Relaxed structures: Mg3Zr4

The outermost plane of Mg on both faces of a (101) film of Mg3Zr4 was replaced by Li, Cd or In. The film has 21 atoms in its cell. They relaxed, at the in-plane lattice that an earlier step gave it.

A (101) film of Mg3Zr4, about 9 Å thick ({771} on the underlying cubic axes), relaxed in PBEsol:
21
Lattice="3.0399 0 0 -1.5199 16.9428 0 0 0 21.6298" pbc="T T F"
Zr 1.52 2.606 6.745
Mg 1.52 6.839 6.96
Zr 1.52 12.16 7.485
Mg 1.52 16.764 7.657
Zr 0 4.475 8.406
Mg 0 9.428 8.409
Zr 0 14.137 9.077
Zr 1.52 2.038 9.598
Mg 1.52 6.823 10.041
Zr 1.52 11.693 10.312
Mg 1.52 16.396 10.815
Zr 0 4.157 11.317
Mg 0 9.027 11.589
Zr 0 13.812 12.032
Zr 1.52 1.713 12.553
Mg 1.52 6.422 13.221
Zr 1.52 11.375 13.224
Mg 1.52 16.029 13.973
Zr 0 3.69 14.145
Mg 0 9.011 14.669
Zr 0 13.244 14.884

A (101) film of Mg3Zr4, about 9 Å thick ({771} on the underlying cubic axes), relaxed in r2SCAN:
21
Lattice="3.0399 0 0 -1.5199 16.9428 0 0 0 21.6298" pbc="T T F"
Zr 1.52 2.59 6.566
Mg 1.52 6.944 6.944
Zr 1.52 12.165 7.433
Mg 1.52 16.734 7.524
Zr 0 4.462 8.275
Mg 0 9.438 8.442
Zr 0 14.175 9.041
Zr 1.52 2.003 9.508
Mg 1.52 6.825 10.01
Zr 1.52 11.742 10.348
Mg 1.52 16.396 10.815
Zr 0 4.108 11.282
Mg 0 9.025 11.62
Zr 0 13.847 12.122
Zr 1.52 1.675 12.588
Mg 1.52 6.412 13.188
Zr 1.52 11.388 13.355
Mg 1.52 16.059 14.106
Zr 0 3.685 14.197
Mg 0 8.906 14.686
Zr 0 13.26 15.064

A (101) film of Mg3Zr4, about 9 Å thick ({771} on the underlying cubic axes), with Li for the outermost Mg, relaxed in PBEsol:
21
Lattice="3.0399 0 0 -1.5199 16.9428 0 0 0 21.1415" pbc="T T F"
Zr 1.52 2.529 6.466
Li 1.52 6.921 6.687
Zr 1.52 12.112 7.323
Mg 1.52 16.696 7.391
Zr 0 4.433 8.104
Mg 0 9.431 8.285
Zr 0 14.119 8.887
Zr 1.52 2.008 9.304
Mg 1.52 6.842 9.674
Zr 1.52 11.694 10.164
Mg 1.52 16.396 10.571
Zr 0 4.156 10.977
Mg 0 9.007 11.467
Zr 0 13.842 11.838
Zr 1.52 1.731 12.255
Mg 1.52 6.419 12.856
Zr 1.52 11.417 13.038
Zr 0 3.738 13.818
Mg 1.52 16.097 13.75
Li 0 8.929 14.454
Zr 0 13.321 14.675

A (101) film of Mg3Zr4, about 9 Å thick ({771} on the underlying cubic axes), with Li for the outermost Mg, relaxed in r2SCAN:
21
Lattice="3.0399 0 0 -1.5199 16.9428 0 0 0 21.1415" pbc="T T F"
Zr 1.52 2.529 6.303
Li 1.52 7.023 6.634
Zr 1.52 12.106 7.244
Mg 1.52 16.669 7.296
Zr 0 4.43 7.993
Mg 0 9.433 8.288
Zr 0 14.129 8.852
Zr 1.52 1.994 9.231
Mg 1.52 6.85 9.657
Zr 1.52 11.718 10.182
Mg 1.52 16.396 10.571
Zr 0 4.132 10.959
Mg 0 9 11.484
Zr 0 13.856 11.91
Zr 1.52 1.721 12.289
Mg 1.52 6.417 12.853
Zr 1.52 11.42 13.148
Mg 1.52 16.124 13.845
Zr 0 3.744 13.898
Li 0 8.827 14.508
Zr 0 13.321 14.839

A (101) film of Mg3Zr4, about 9 Å thick ({771} on the underlying cubic axes), with Cd for the outermost Mg, relaxed in PBEsol:
21
Lattice="3.0399 0 0 -1.5199 16.9428 0 0 0 21.1415" pbc="T T F"
Zr 1.52 2.513 6.481
Cd 1.52 6.938 6.946
Zr 1.52 12.21 7.265
Mg 1.52 16.708 7.418
Zr 0 4.465 8.069
Mg 0 9.456 8.136
Zr 0 14.143 8.881
Zr 1.52 2.041 9.32
Mg 1.52 6.792 9.862
Zr 1.52 11.691 10.109
Mg 1.52 16.396 10.571
Zr 0 4.159 11.033
Mg 0 9.058 11.279
Zr 0 13.809 11.821
Zr 1.52 1.707 12.261
Mg 1.52 6.394 13.005
Zr 1.52 11.385 13.073
Mg 1.52 16.085 13.723
Zr 0 3.64 13.877
Cd 0 8.912 14.195
Zr 0 13.337 14.66

A (101) film of Mg3Zr4, about 9 Å thick ({771} on the underlying cubic axes), with Cd for the outermost Mg, relaxed in r2SCAN:
21
Lattice="3.0399 0 0 -1.5199 16.9428 0 0 0 21.1415" pbc="T T F"
Zr 1.52 2.494 6.29
Cd 1.52 6.994 6.901
Zr 1.52 12.218 7.218
Mg 1.52 16.671 7.283
Zr 0 4.442 7.933
Mg 0 9.462 8.178
Zr 0 14.183 8.846
Zr 1.52 1.996 9.224
Mg 1.52 6.8 9.825
Zr 1.52 11.744 10.153
Mg 1.52 16.396 10.571
Zr 0 4.106 10.988
Mg 0 9.05 11.317
Zr 0 13.854 11.917
Zr 1.52 1.667 12.295
Mg 1.52 6.388 12.964
Zr 1.52 11.408 13.209
Zr 0 3.632 13.924
Mg 1.52 16.122 13.859
Cd 0 8.856 14.241
Zr 0 13.356 14.851

A (101) film of Mg3Zr4, about 9 Å thick ({771} on the underlying cubic axes), with In for the outermost Mg, relaxed in PBEsol:
21
Lattice="3.0399 0 0 -1.5199 16.9428 0 0 0 21.1415" pbc="T T F"
Zr 1.52 2.573 6.534
In 1.52 6.944 6.896
Zr 1.52 12.278 7.196
Mg 1.52 16.762 7.439
Mg 0 9.463 8.035
Zr 0 4.528 8.129
Zr 0 14.164 8.843
Zr 1.52 2.084 9.374
Mg 1.52 6.79 9.891
Zr 1.52 11.68 10.022
Mg 1.52 16.396 10.571
Zr 0 4.17 11.119
Mg 0 9.06 11.25
Zr 0 13.766 11.768
Zr 1.52 1.686 12.298
Zr 1.52 11.322 13.012
Mg 1.52 6.387 13.107
Mg 1.52 16.031 13.703
Zr 0 3.572 13.946
In 0 8.906 14.245
Zr 0 13.277 14.607

A (101) film of Mg3Zr4, about 9 Å thick ({771} on the underlying cubic axes), with In for the outermost Mg, relaxed in r2SCAN:
21
Lattice="3.0399 0 0 -1.5199 16.9428 0 0 0 21.1415" pbc="T T F"
Zr 1.52 2.571 6.371
In 1.52 6.993 6.789
Zr 1.52 12.262 7.128
Mg 1.52 16.753 7.359
Zr 0 4.539 8.004
Mg 0 9.429 8.05
Zr 0 14.161 8.804
Zr 1.52 2.092 9.304
Mg 1.52 6.826 9.812
Zr 1.52 11.675 10.049
Mg 1.52 16.396 10.571
Zr 0 4.175 11.093
Mg 0 9.024 11.33
Zr 0 13.758 11.838
Zr 1.52 1.689 12.338
Mg 1.52 6.421 13.091
Zr 1.52 11.311 13.137
Mg 1.52 16.04 13.782
Zr 0 3.588 14.014
In 0 8.857 14.352
Zr 0 13.279 14.77
